Relaxed structures: Fe3Ni2

Films of Fe3Ni2 with (110) faces were cut to different thicknesses. Each has the bulk's composition, and bare surfaces. Indices refer to the conventional cell of the ordered crystal (I4/mmm). On the cubic axes of the simpler crystal in which Fe and Ni aren't told apart, (110) is of the type {100}. The in-plane lattice was held at the bulk's, and all atoms relaxed.

Fe3Ni2 (I4/mmm), spin-polarized, relaxed in PBE (Quantum ESPRESSO):
{"group": "I4/mmm", "cell": {"a": 2.501, "c": 18.226}, "sites": [["Fe", "2b", 0, 0, 0.5], ["Fe", "4e", 0, 0, 0.3027], ["Ni", "4e", 0, 0, 0.0986]]}

The (110) surface of Fe3Ni2 (I4/mmm), 3.5 Å film, spin-polarized, relaxed in PBE (Quantum ESPRESSO):
10
Lattice="3.5372 0 0 -1.7686 9.1123 0 0 0 14.7643" pbc="T T F"
Fe 0 0 6.516
Fe 0 3.594 6.537
Fe 1.769 5.518 6.537
Ni 1.769 1.787 6.568
Ni 0 7.325 6.568
Fe 1.769 0 8.249
Ni 0 1.787 8.197
Fe 1.769 3.594 8.227
Fe 0 5.518 8.227
Ni 1.769 7.325 8.197

The (110) surface of Fe3Ni2 (I4/mmm), 3.5 Å film, spin-polarized, relaxed in PBEsol (SIESTA):
10
Lattice="3.474 0 0 -1.737 9.0005 0 0 0 14.7643" pbc="T T F"
Fe 0 0 6.523
Ni 1.737 1.75 6.581
Fe 0 3.536 6.559
Fe 1.737 5.465 6.559
Ni 0 7.25 6.581
Fe 1.737 0 8.242
Ni 0 1.75 8.183
Fe 1.737 3.536 8.205
Fe 0 5.465 8.205
Ni 1.737 7.25 8.183

The (110) surface of Fe3Ni2 (I4/mmm), 5.3 Å film, spin-polarized, relaxed in PBE (Quantum ESPRESSO):
15
Lattice="3.5372 0 0 -1.7686 9.1123 0 0 0 16.5286" pbc="T T F"
Fe 0 0 6.503
Ni 1.769 1.793 6.544
Fe 0 3.598 6.54
Fe 1.769 5.514 6.54
Ni 0 7.319 6.544
Fe 1.769 0 8.264
Ni 0 1.781 8.264
Fe 1.769 3.588 8.264
Fe 0 5.524 8.264
Ni 1.769 7.332 8.264
Fe 0 0 10.025
Ni 1.769 1.793 9.984
Fe 0 3.598 9.989
Fe 1.769 5.514 9.989
Ni 0 7.319 9.984

The (110) surface of Fe3Ni2 (I4/mmm), 5.3 Å film, spin-polarized, relaxed in PBEsol (SIESTA):
15
Lattice="3.474 0 0 -1.737 9.0005 0 0 0 16.5286" pbc="T T F"
Fe 0 0 6.523
Ni 1.737 1.769 6.583
Fe 0 3.543 6.564
Fe 1.737 5.458 6.564
Ni 0 7.232 6.583
Fe 1.737 0 8.264
Ni 0 1.755 8.264
Fe 1.737 3.546 8.264
Fe 0 5.455 8.264
Ni 1.737 7.245 8.264
Ni 1.737 1.769 9.945
Ni 0 7.232 9.945
Fe 0 0 10.006
Fe 0 3.543 9.965
Fe 1.737 5.458 9.965

The (110) surface of Fe3Ni2 (I4/mmm), 7.1 Å film, spin-polarized, relaxed in PBE (Quantum ESPRESSO):
20
Lattice="3.5372 0 0 -1.7686 9.1123 0 0 0 18.2929" pbc="T T F"
Fe 0 0 6.489
Ni 1.769 1.811 6.545
Fe 0 3.613 6.519
Fe 1.769 5.499 6.519
Ni 0 7.302 6.545
Fe 1.769 0 8.24
Ni 0 1.789 8.254
Fe 1.769 3.594 8.263
Fe 0 5.518 8.263
Ni 1.769 7.324 8.254
Ni 1.769 1.789 10.038
Fe 0 3.594 10.03
Fe 1.769 5.518 10.03
Ni 0 7.324 10.038
Fe 0 0 10.052
Ni 0 1.811 11.748
Ni 1.769 7.302 11.748
Fe 1.769 0 11.804
Fe 1.769 3.613 11.774
Fe 0 5.499 11.774

The (110) surface of Fe3Ni2 (I4/mmm), 7.1 Å film, spin-polarized, relaxed in PBEsol (SIESTA):
20
Lattice="3.474 0 0 -1.737 9.0005 0 0 0 18.2929" pbc="T T F"
Fe 0 0 6.526
Ni 1.737 1.784 6.601
Fe 0 3.553 6.571
Fe 1.737 5.448 6.571
Ni 0 7.216 6.601
Fe 1.737 0 8.254
Ni 0 1.763 8.275
Fe 1.737 3.549 8.279
Fe 0 5.451 8.279
Ni 1.737 7.237 8.275
Fe 0 0 10.038
Ni 1.737 1.763 10.018
Fe 0 3.549 10.014
Fe 1.737 5.451 10.014
Ni 0 7.237 10.018
Ni 0 1.784 11.692
Fe 1.737 3.553 11.722
Fe 0 5.448 11.722
Ni 1.737 7.216 11.692
Fe 1.737 0 11.766
